Relaxed structures: NiPt

Films of NiPt with (11-20) faces were cut to different thicknesses. Each has the bulk's composition, and bare surfaces. Indices refer to the conventional cell of the ordered crystal (R-3m). On the cubic axes of the simpler crystal in which Ni and Pt aren't told apart, (11-20) is of the type {110}. The in-plane lattice was held at the bulk's, and all atoms relaxed.

The (11-20) surface of NiPt (R-3m), 9.4 Å film, spin-polarized, relaxed in PBEsol (VASP):
14
Lattice="4.4643 0.0022 0 -1.6077 4.3494 0 0 0 21.0429" pbc="T T F"
Pt -0.804 2.175 6.572
Ni 2.232 0.001 6.759
Pt 0 0 7.782
Ni 1.428 2.176 7.851
Ni 2.232 0.001 9.226
Pt -0.804 2.175 9.201
Pt 0 0 10.521
Ni 1.428 2.176 10.521
Ni 2.232 0.001 11.817
Pt -0.804 2.175 11.842
Ni 1.428 2.176 13.192
Pt 0 0 13.261
Ni 2.232 0.001 14.284
Pt -0.804 2.175 14.47
